Relaxed structures: CoPtSi2

In CoPtSi2, every Co atom was replaced by Pd or Ir. Each began in the structure of CoPtSi2, and the atoms and the lattice relaxed within its symmetry.

CoPtSi2 (Pmn21), relaxed in r2SCAN:
{"group": "Pmn2_1", "cell": {"a": 3.427, "b": 5.261, "c": 5.907}, "sites": [["Co", "2a", 0, 0.2529, 0.7037], ["Pt", "2a", 0, 0.7571, 0.8062], ["Si", "2a", 0, 0.431, 0.0737], ["Si", "2a", 0, 0.9191, 0.4164]]}

PdPtSi2 (Pmn21), held on the lattice of CoPtSi2, relaxed in r2SCAN:
{"group": "Pmn2_1", "cell": {"a": 3.427, "b": 5.261, "c": 5.907}, "sites": [["Pd", "2a", 0, 0.2579, 0.6874], ["Pt", "2a", 0, 0.7574, 0.8129], ["Si", "2a", 0, 0.4183, 0.0771], ["Si", "2a", 0, 0.9216, 0.4226]]}

PdPtSi2 (Pmn21), held on the lattice of CoPtSi2, relaxed in PBEsol:
{"group": "Pmn2_1", "cell": {"a": 3.422, "b": 5.244, "c": 5.872}, "sites": [["Pd", "2a", 0, 0.2596, 0.6862], ["Pt", "2a", 0, 0.7592, 0.8143], ["Si", "2a", 0, 0.4183, 0.0786], ["Si", "2a", 0, 0.9206, 0.4209]]}
